Sn4Zn2S3Se3 (P3m1)

This crystal was modelled from Cd4Zn2S3Se3 (P3m1; itself made from CdSe by substitution) by replacing Cd by Hg, then replacing Hg by Sn.

Our DFT code relaxed the cell in r2SCAN, with our DFT code's soft PAW datasets, plane waves to 500 eV, Gaussian smearing of 0.02 eV. A copy was also relaxed with the hybrid HSE06 (our DFT code) and PBEsol (our DFT code).

Computing times, on virtual CPUs of a shared AMD EPYC server
Method | k-points | One run
r2SCAN (our DFT code) | 7×7×1 | 47 s on 1 CPU
PBEsol (our DFT code) | 7×7×1 | 29 s on 1 CPU
r2SCAN+SOC (our DFT code) | 7×7×1 | 71 s on 2 CPUs
HISS (our DFT code) | 4×4×1 | 67 s on 2 CPUs
HSE06 (our DFT code) | 4×4×1 | 64 s on 2 CPUs
One run is the wall time to compute the 12-atom cell from scratch, at fixed geometry with those k-points, plus any analysis of its bands, orbitals and charges, which differs between methods. Semilocal runs correct the energies, forces and stresses of HISS (our DFT code) and HSE06 (our DFT code) for a coarse k-mesh, and a single run's time leaves them out.

The cell's proportions changed by 40% as it relaxed. A machine-learned potential finds that this structure, once disturbed, distorts and gains at least 49 meV per atom. The formation energy's elemental references include the S8 molecule. The HSE06 k-mesh is coarse, which can put its gap about 0.1 eV off.

Band gap (eV): r2SCAN gives 0.39, HSE06 gives 0.87, PBEsol gives 0.16
Formation energy (eV/atom): r2SCAN gives −0.473, HSE06 gives −0.450, PBEsol gives −0.384
Volume per atom (Å³): r2SCAN gives 31.04, HSE06 gives 31.91, PBEsol gives 28.89
Harmonic-mean electron mass (m_e): r2SCAN gives 1.029, HSE06 gives 0.942

In r2SCAN the gap is indirect; the valence edge is mainly Se p. GAM in the program VASP disagrees on the harmonic-mean electron mass, giving 0.376 m_e.

At 0 K, r2SCAN finds a vibration that is very soft or unstable.

The crystal is trigonal (P3m1). Its primitive cell in POSCAR format:
Sn4Zn2S3Se3
1.0
-1.9406 -3.3612 0
3.8812 0 0
0 0 28.5562
S Zn Se Sn
3 2 3 4
Direct
0 0 0.6038
0 0 0.9824
0.6667 0.3333 0.7909
0 0 0.5126
0.6667 0.3333 0.9956
0 0 0.2915
0.6667 0.3333 0.0964
0.6667 0.3333 0.4884
0 0 0.1508
0.6667 0.3333 0.3462
0.6667 0.3333 0.6531
0 0 0.8401